Computed properties of PdInSn (Amm2)

This crystal was built from CuInSn (Cm; itself made from In by substitution) by replacing Cu by Pd.

How was it computed?
The DFT code relaxed the cell in PBEsol, with the DFT code's soft PAW datasets, plane waves to 420 eV, Gaussian smearing of 0.1 eV. A copy was also relaxed with the machine-learned potential PET-OMat-S.

Computing times, on virtual CPUs of a shared Intel Xeon (Granite Rapids) server
Method | k-points | One run
PBEsol | 11×11×12 | 2.1 min on 1 CPU
PET-OMat-S | n/a | under 1 s on 1 CPU
One run is the wall time to compute the 3-atom cell from scratch, at fixed geometry with those k-points, plus any analysis of its bands, orbitals and charges, which differs between methods.

A machine-learned potential finds that this structure, once disturbed, distorts and gains at least 36 meV per atom. The density of states is a broadened average over interpolated bands, and can be 20% or more from the value at the Fermi level itself. In a related crystal, the density of states at E_F still moved on a denser k-mesh. The Fermi velocity is from interpolated bands, which at times puts it 10 to 20% too low.

Where are the atoms?
The crystal is orthorhombic (Amm2). Its primitive cell in extended XYZ format, in Å:
3
Lattice="6.0734 -1.6235 0.9956 6.0734 1.6235 0.9956 -0.5038 0 3.0732" pbc="T T T"
Pd 3.875 0 1.687
In 11.411 0 4.5
Sn 8 0 3.941

What does the calculation predict?
Formation energy (eV/atom): PBEsol gives −0.339, PET-OMat-S gives −0.328
Volume per atom (Å³): PBEsol gives 20.74, PET-OMat-S gives 22.04
Density of states at E_F (states/eV per atom): PBEsol gives 0.46
Mean Fermi velocity (10⁵ m/s): PBEsol gives 8.4

It has no band gap in PBEsol, and the states at the Fermi level are mainly Sn p and In p.

What is known of its stability?
At 0 K, PET-OMat-S finds almost no stiffness against one strain.